Relaxed structures: La2SnI2

One point defect at a time was put into La2SnI2: Sn vacancy; Ar interstitial. The perfect cell has 35 atoms. Its lattice was held, and the atoms relaxed.

La2SnI2 (P-3m1), relaxed in r2SCAN+D3(BJ) (our DFT code):
{"group": "P-3m1", "cell": {"a": 4.633, "c": 10.901}, "sites": [["I", "2d", "1/3", "2/3", 0.6551], ["La", "2d", "1/3", "2/3", 0.1649], ["Sn", "1a", 0, 0, 0]]}

La2SnI2 (P-3m1), relaxed in rVV10 (our DFT code):
{"group": "P-3m1", "cell": {"a": 4.663, "c": 10.802}, "sites": [["I", "2d", "1/3", "2/3", 0.6489], ["La", "2d", "1/3", "2/3", 0.1683], ["Sn", "1a", 0, 0, 0]]}

La2SnI2 (P-3m1), relaxed in LDA (CP2K):
{"group": "P-3m1", "cell": {"a": 4.519, "c": 10.704}, "sites": [["I", "2d", "1/3", "2/3", 0.3498], ["La", "2d", "1/3", "2/3", 0.8313], ["Sn", "1a", 0, 0, 0]]}

A neutral Sn vacancy in La2SnI2 (P-3m1), 35-atom cell, relaxed in r2SCAN+D3(BJ) (our DFT code):
{"group": "P-3", "cell": {"a": 12.258, "c": 10.901}, "sites": [["I", "2d", "1/3", "2/3", 0.6534], ["I", "6g", 0.0463, 0.2329, 0.6583], ["I", "6g", 0.0948, 0.4717, 0.3442], ["La", "2d", "1/3", "2/3", 0.1644], ["La", "6g", 0.0484, 0.2417, 0.1617], ["La", "6g", 0.0959, 0.4759, 0.8347], ["Sn", "6g", 0.1428, 0.7157, 0.9999]]}

A neutral Sn vacancy in La2SnI2 (P-3m1), 35-atom cell, relaxed in rVV10 (our DFT code):
{"group": "P-3", "cell": {"a": 12.337, "c": 10.802}, "sites": [["I", "2d", "1/3", "2/3", 0.3529], ["I", "6g", 0.0461, 0.233, 0.348], ["I", "6g", 0.0942, 0.4702, 0.6499], ["La", "2d", "1/3", "2/3", 0.8311], ["La", "6g", 0.0478, 0.2396, 0.8366], ["La", "6g", 0.0957, 0.4758, 0.1691], ["Sn", "6g", 0.1432, 0.7156, 0]]}

A neutral Sn vacancy in La2SnI2 (P-3m1), 35-atom cell, relaxed in LDA (CP2K):
{"group": "P-3", "cell": {"a": 11.957, "c": 10.704}, "sites": [["I", "2d", "1/3", "2/3", 0.6492], ["I", "6g", 0.0464, 0.2334, 0.6533], ["I", "6g", 0.0942, 0.4697, 0.3474], ["La", "2d", "1/3", "2/3", 0.1677], ["La", "6g", 0.0481, 0.2395, 0.1626], ["La", "6g", 0.0959, 0.4753, 0.8317], ["Sn", "6g", 0.1433, 0.7154, 0.9999]]}

A neutral Ar interstitial in La2SnI2 (P-3m1), 35-atom cell, relaxed in r2SCAN+D3(BJ) (our DFT code):
{"group": "P-3", "cell": {"a": 12.258, "c": 10.901}, "sites": [["Ar", "1b", 0, 0, 0.5], ["I", "2d", "1/3", "2/3", 0.6564], ["I", "6g", 0.0487, 0.253, 0.6626], ["I", "6g", 0.094, 0.4742, 0.3454], ["La", "2d", "1/3", "2/3", 0.1681], ["La", "6g", 0.045, 0.2369, 0.1657], ["La", "6g", 0.096, 0.4816, 0.8397], ["Sn", "1a", 0, 0, 0], ["Sn", "6g", 0.1447, 0.7176, 0.003]]}

A neutral Ar interstitial in La2SnI2 (P-3m1), 35-atom cell, relaxed in rVV10 (our DFT code):
{"group": "P-3", "cell": {"a": 12.337, "c": 10.802}, "sites": [["Ar", "1b", 0, 0, 0.5], ["I", "2d", "1/3", "2/3", 0.3497], ["I", "6g", 0.0486, 0.2544, 0.3436], ["I", "6g", 0.094, 0.4743, 0.6485], ["La", "2d", "1/3", "2/3", 0.8285], ["La", "6g", 0.0445, 0.2365, 0.8304], ["La", "6g", 0.096, 0.4823, 0.1629], ["Sn", "1a", 0, 0, 0], ["Sn", "6g", 0.1449, 0.7183, 0.9966]]}
